Orthorhombic Ta2ZnGe from first principles

The starting structure is that of TiGa (P4/mmm), with Ti replaced by Ta and Ga replaced by equal parts of Zn and Ge in one ordered arrangement.

How was it computed?
PBE: plane-wave DFT (VASP), gave the structure
PET-OMat-S: machine-learned potential, relaxed for itself

Computing times, on virtual CPUs of a shared server
Method | k-points | One run
PBE (VASP) | 13×9×6 | 72 s on 1 CPU
SCAN (VASP) | 13×9×6 | 4.7 min on 1 CPU
PET-OMat-S | n/a | under 1 s on 1 CPU
One run is the wall time to compute the 4-atom cell from scratch, at fixed geometry with those k-points, plus any analysis of its bands, orbitals and charges, which differs between methods.

A machine-learned potential finds that this structure, once disturbed, distorts and gains at least 37 meV per atom. The density of states is a broadened average over interpolated bands, and can be 20% or more from the value at the Fermi level itself. The Fermi velocity is from interpolated bands, which at times puts it 10 to 20% too low.

What does the calculation predict?
Property | PBE | PET-OMat-S
Formation energy (eV/atom) | 0.032 | 0.005
Volume per atom (Å³) | 16.47 | 16.47
Density of states at E_F (states/eV per atom) | 0.48 | n/a
Highest phonon at Γ (cm⁻¹) | 223 | 226
Mean Fermi velocity (10⁵ m/s) | 5.1 | n/a

It has no band gap in PBE, and the states at the Fermi level are mainly Ta d.

What is known of its stability?
At 0 K, PBE finds it unstable, with imaginary vibration at the zone centre (down to 55i cm⁻¹). In PBE it is unstable against its elements.

Where are the atoms?
The crystal is orthorhombic, Pmmm (No. 47), with a = 2.858 Å, b = 4.042 Å, c = 5.703 Å. Its sites are Zn 1a (0, 0, 0); Ge 1c (0, 0, 1/2); Ta 2t (1/2, 1/2, 1/4).